Relaxed structures: RuPdGe

Biaxial strain was applied to RuPdGe in the (001) plane. Positive strain is tensile. Indices refer to the conventional cell of the ordered crystal (P4/nmm). The atoms and the rest of the lattice relaxed, so that the only stress is the imposed one.

RuPdGe (P4/nmm), -1.5% biaxial strain in the (001) plane, spin-polarized, relaxed in PBE (GPAW):
{"group": "P4/nmm", "origin": 2, "cell": {"a": 3.795, "c": 6.471}, "sites": [["Ge", "2c", 0.25, 0.25, 0.7438], ["Pd", "2c", 0.25, 0.25, 0.3642], ["Ru", "2a", 0.25, 0.75, 0]]}

RuPdGe (P4/nmm), +1.5% biaxial strain in the (001) plane, spin-polarized, relaxed in PBE (GPAW):
{"group": "P4/nmm", "origin": 2, "cell": {"a": 3.91, "c": 6.202}, "sites": [["Ge", "2c", 0.25, 0.25, 0.7459], ["Pd", "2c", 0.25, 0.25, 0.3489], ["Ru", "2a", 0.25, 0.75, 0]]}

RuPdGe (P4/nmm), +3% biaxial strain in the (001) plane, spin-polarized, relaxed in PBE (GPAW):
{"group": "P4/nmm", "origin": 2, "cell": {"a": 3.968, "c": 6.086}, "sites": [["Ge", "2c", 0.25, 0.25, 0.7494], ["Pd", "2c", 0.25, 0.25, 0.3452], ["Ru", "2a", 0.25, 0.75, 0]]}

RuPdGe (P4/nmm), +3% biaxial strain in the (001) plane, other dimensions held, spin-polarized, relaxed in PBE (GPAW):
{"group": "P4/nmm", "origin": 2, "cell": {"a": 3.968, "c": 6.327}, "sites": [["Ge", "2c", 0.25, 0.25, 0.7506], ["Pd", "2c", 0.25, 0.25, 0.3527], ["Ru", "2a", 0.25, 0.75, 0]]}
